Relaxed structures: Cs2CuF6

One point defect at a time was put into Cs2CuF6: Cs vacancy; N interstitial. The perfect cell has 36 atoms. Its lattice was held, and the atoms relaxed.

A neutral Cs vacancy in Cs2CuF6 (Fm-3m), 36-atom cell, spin-polarized, relaxed in PBEsol (VASP):
{"group": "P-43m", "cell": {"a": 8.85}, "sites": [["Cs", "1b", 0.5, 0.5, 0.5], ["Cs", "3c", 0, 0.5, 0.5], ["Cs", "3d", 0, 0, 0.5], ["Cu", "4e", 0.254, 0.254, 0.254], ["F", "12i", 0.049, 0.2566, 0.2566], ["F", "12i", 0.254, 0.254, 0.4609]]}

A neutral N interstitial in Cs2CuF6 (Fm-3m), 36-atom cell, spin-polarized, relaxed in PBEsol (VASP):
{"group": "R3m", "cell": {"a": 12.516, "c": 15.329}, "sites": [["Cs", "3a", 0, 0, 0.2624], ["Cs", "3a", 0, 0, 0.7725], ["Cs", "9b", 0.0016, 0.5008, 0.7463], ["Cs", "9b", 0.1762, 0.3524, 0.583], ["Cu", "3a", 0, 0, 0.0105], ["Cu", "9b", 0.1686, 0.3371, 0.3357], ["F", "9b", 0.0708, 0.1417, 0.9379], ["F", "9b", 0.0946, 0.1892, 0.4198], ["F", "9b", 0.1156, 0.0578, 0.5623], ["F", "9b", 0.1421, 0.071, 0.0799], ["F", "18c", 0.0386, 0.2775, 0.2646], ["F", "18c", 0.1084, 0.4182, 0.3947], ["N", "3a", 0, 0, 0.5182]]}
